Relaxed structures: Ti5Ge

Films of Ti5Ge with (100) faces were cut to different thicknesses. Each has the bulk's composition, and bare surfaces. The in-plane lattice was held at the bulk's, and all atoms relaxed.

The (100) surface of Ti5Ge (Cmmm), 3.9 Å film, relaxed in r2SCAN:
12
Lattice="13.016 0 0 0 3.8495 0 0 0 14.9497" pbc="T T F"
Ti 6.508 0 6.432
Ti 1.919 0 6.577
Ti 11.097 0 6.577
Ti 4.28 1.924 6.56
Ti 8.736 1.924 6.56
Ge 0 1.924 6.682
Ge 6.508 1.924 8.268
Ti 4.589 0 8.372
Ti 8.427 0 8.372
Ti 2.228 1.924 8.389
Ti 10.788 1.924 8.389
Ti 0 0 8.517

The (100) surface of Ti5Ge (Cmmm), 3.9 Å film, relaxed in PBEsol:
12
Lattice="12.7357 0 0 0 3.8507 0 0 0 14.9497" pbc="T T F"
Ti 6.368 0 6.466
Ti 1.897 0 6.578
Ti 10.839 0 6.578
Ti 4.184 1.925 6.569
Ti 8.552 1.925 6.569
Ge 0 1.925 6.679
Ge 6.368 1.925 8.27
Ti 4.471 0 8.371
Ti 8.264 0 8.371
Ti 2.184 1.925 8.381
Ti 10.552 1.925 8.381
Ti 0 0 8.484

The (100) surface of Ti5Ge (Cmmm), 5.8 Å film, relaxed in r2SCAN:
18
Lattice="13.016 0 0 0 3.8495 0 0 0 16.8993" pbc="T T F"
Ge 0 1.924 6.504
Ti 1.931 3.849 6.514
Ti 11.085 3.849 6.514
Ti 4.347 1.924 6.591
Ti 8.669 1.924 6.591
Ti 6.508 3.849 6.598
Ti 2.248 1.924 8.45
Ge 6.508 1.924 8.45
Ti 10.768 1.924 8.45
Ti 0 3.849 8.45
Ti 4.505 3.849 8.45
Ti 8.511 3.849 8.45
Ti 4.347 1.924 10.308
Ti 8.669 1.924 10.308
Ti 6.508 3.849 10.302
Ge 0 1.924 10.395
Ti 1.931 3.849 10.385
Ti 11.085 3.849 10.385

The (100) surface of Ti5Ge (Cmmm), 5.8 Å film, relaxed in PBEsol:
18
Lattice="12.7357 0 0 0 3.8507 0 0 0 16.8993" pbc="T T F"
Ge 0 1.925 6.509
Ti 1.906 3.85 6.54
Ti 10.83 3.85 6.54
Ti 4.245 1.925 6.616
Ti 8.491 1.925 6.616
Ti 6.368 3.85 6.609
Ti 2.182 1.925 8.45
Ge 6.368 1.925 8.45
Ti 10.553 1.925 8.45
Ti 0 3.85 8.45
Ti 4.397 3.85 8.45
Ti 8.339 3.85 8.45
Ti 4.245 1.925 10.283
Ti 8.491 1.925 10.283
Ti 6.368 3.85 10.29
Ge 0 1.925 10.39
Ti 1.906 3.85 10.359
Ti 10.83 3.85 10.359

The (100) surface of Ti5Ge (Cmmm), 7.8 Å film, relaxed in r2SCAN:
24
Lattice="13.016 0 0 0 3.8495 0 0 0 18.849" pbc="T T F"
Ge 0 1.924 6.499
Ti 1.924 3.849 6.497
Ti 11.092 3.849 6.497
Ti 4.338 1.924 6.569
Ti 8.678 1.924 6.569
Ti 6.508 3.849 6.594
Ti 2.22 1.924 8.383
Ge 6.508 1.924 8.44
Ti 10.796 1.924 8.383
Ti 0 3.849 8.446
Ti 4.417 3.849 8.423
Ti 8.599 3.849 8.423
Ge 0 1.924 10.409
Ti 2.091 3.849 10.426
Ti 6.508 3.849 10.403
Ti 10.925 3.849 10.426
Ti 4.288 1.924 10.466
Ti 8.728 1.924 10.466
Ti 2.17 1.924 12.28
Ti 10.846 1.924 12.28
Ti 0 3.849 12.255
Ge 6.508 1.924 12.35
Ti 4.584 3.849 12.352
Ti 8.432 3.849 12.352

The (100) surface of Ti5Ge (Cmmm), 7.8 Å film, relaxed in PBEsol:
24
Lattice="12.7357 0 0 0 3.8507 0 0 0 18.849" pbc="T T F"
Ge 0 1.925 6.499
Ti 1.901 3.85 6.528
Ti 10.834 3.85 6.528
Ti 4.239 1.925 6.618
Ti 8.497 1.925 6.618
Ti 6.368 3.85 6.633
Ti 2.131 1.925 8.398
Ti 10.605 1.925 8.398
Ti 4.325 3.85 8.441
Ti 8.411 3.85 8.441
Ge 6.368 1.925 8.45
Ti 0 3.85 8.452
Ge 0 1.925 10.399
Ti 2.043 3.85 10.408
Ti 6.368 3.85 10.397
Ti 10.693 3.85 10.408
Ti 4.237 1.925 10.451
Ti 8.499 1.925 10.451
Ti 2.129 1.925 12.231
Ti 10.607 1.925 12.231
Ti 0 3.85 12.216
Ti 4.467 3.85 12.321
Ti 8.269 3.85 12.321
Ge 6.368 1.925 12.35
